Relaxed structures: NaLaFeTaO6

In NaLaFeTaO6, every Fe atom was replaced by Al, Ti or Ru. Each began in the structure of NaLaFeTaO6, and the atoms and the lattice relaxed within its symmetry.

NaLaFeTaO6 (F-43m), spin-polarized, unstable to distortion according to a learned potential, relaxed in PBEsol (VASP):
{"group": "F-43m", "cell": {"a": 7.678}, "sites": [["Fe", "4a", 0, 0, 0], ["La", "4d", 0.25, 0.25, 0.75], ["Na", "4c", 0.25, 0.25, 0.25], ["O", "24f", 0, 0, 0.2444], ["Ta", "4b", 0, 0, 0.5]]}

NaLaAlTaO6 (F-43m), held on the lattice of NaLaFeTaO6, relaxed in PBEsol (VASP):
{"group": "F-43m", "cell": {"a": 7.677}, "sites": [["Al", "4a", 0, 0, 0], ["La", "4d", 0.25, 0.25, 0.75], ["Na", "4c", 0.25, 0.25, 0.25], ["O", "24f", 0, 0, 0.2444], ["Ta", "4b", 0, 0, 0.5]]}
